Crystal record: La2YC3O9F3 (Amm2)

This crystal was modelled from LaCO3F (P-62m) by replacing 33.3% of the La by Y in an ordered pattern.

r2SCAN: meta-GGA DFT (our DFT code), gave the structure
HSE06: hybrid DFT (our DFT code), at the r2SCAN geometry
PBEsol: plane-wave DFT (our DFT code), relaxed for itself

Computing times, on virtual CPUs of a shared AMD EPYC server
Method | k-points | One run
r2SCAN (our DFT code) | 3×3×4 | 41 s on 1 CPU
PBEsol (our DFT code) | 3×3×4 | 23 s on 1 CPU
r2SCAN+D3(BJ)-ATM (our DFT code) | 3×3×4 | 29 s on 1 CPU
r2SCAN-L (VASP) | 3×3×4 | not given
r2SCANh (VASP) | 2×2×3 | not given
HSE06 (our DFT code) | 2×2×3 | 55 s on 1 CPU
HSE06+BSE (VASP) | 3×3×4 | not given
One run is the wall time to compute the 18-atom cell from scratch, at fixed geometry with those k-points, plus any analysis of its bands, orbitals and charges, which differs between methods. The time of a method with +BSE in its name includes its semilocal bands and screening, but not the run whose gap it borrows.

A machine-learned potential finds that this structure, once disturbed, distorts and gains at least 14 meV per atom. The formation energy's elemental references include diamond-cubic C. A review of the runs doubts the band gap from r2SCANh (VASP), as the step to a band edge, which was taken from another method's bands, may not hold here.

The crystal is orthorhombic (Amm2). Its primitive cell in POSCAR format:
La2YC3O9F3
1.0
0 3.5893 -6.2169
0 3.5104 6.1713
4.8777 0 0
C O F Y La
3 9 3 1 2
Direct
0.6011 0 0.5
0.3981 0.3911 0.5
0.007 0.6089 0.5
0.4212 0 0.5
0.5797 0.5736 0.5
0.0061 0.4264 0.5
0.6874 0 0.2707
0.3126 0.3065 0.7308
0.0062 0.6935 0.2692
0.6874 0 0.7293
0.3126 0.3065 0.2692
0.0062 0.6935 0.7308
0.0091 0 0
0.3327 0.6845 0
0.6482 0.3155 0
0.3184 0 0
0.6695 0.6728 0
0.9966 0.3272 0

Band gap (eV): r2SCAN gives 4.85, HSE06 gives 6.59, PBEsol gives 4.28
Formation energy (eV/atom): r2SCAN gives −2.927, PBEsol gives −2.759
Volume per atom (Å³): r2SCAN gives 11.92, PBEsol gives 11.70
Mean electronic permittivity: r2SCAN gives 3.10, PBEsol gives 3.35

In r2SCAN the gap is nearly direct; the valence edge is mainly O p; the conduction edge is mainly La f.

At 0 K, r2SCAN finds it unstable, with imaginary vibration at the zone centre (down to 59i cm⁻¹).